Relaxed structures: Ti6Cr7

In Ti6Cr7, every Cr atom was replaced by Fe or Mo. Each began in the structure of Ti6Cr7, and the atoms and the lattice relaxed within its symmetry.

Ti6Cr7 (R-3m), relaxed in PBEsol (VASP):
{"group": "R-3m", "cell": {"a": 4.764, "c": 26.784}, "sites": [["Cr", "3a", 0, 0, 0], ["Cr", "18h", 0.0034, 0.5017, 0.4076], ["Ti", "6c", 0, 0, 0.1676], ["Ti", "6c", 0, 0, 0.3509], ["Ti", "6c", 0, 0, 0.4555]]}

Ti6Mo7 (R-3m), held on the lattice of Ti6Cr7, relaxed in PBEsol (VASP):
{"group": "R-3m", "cell": {"a": 4.764, "c": 26.783}, "sites": [["Mo", "3a", 0, 0, 0], ["Mo", "18h", 0.0025, 0.5013, 0.4121], ["Ti", "6c", 0, 0, 0.168], ["Ti", "6c", 0, 0, 0.3509], ["Ti", "6c", 0, 0, 0.4603]]}
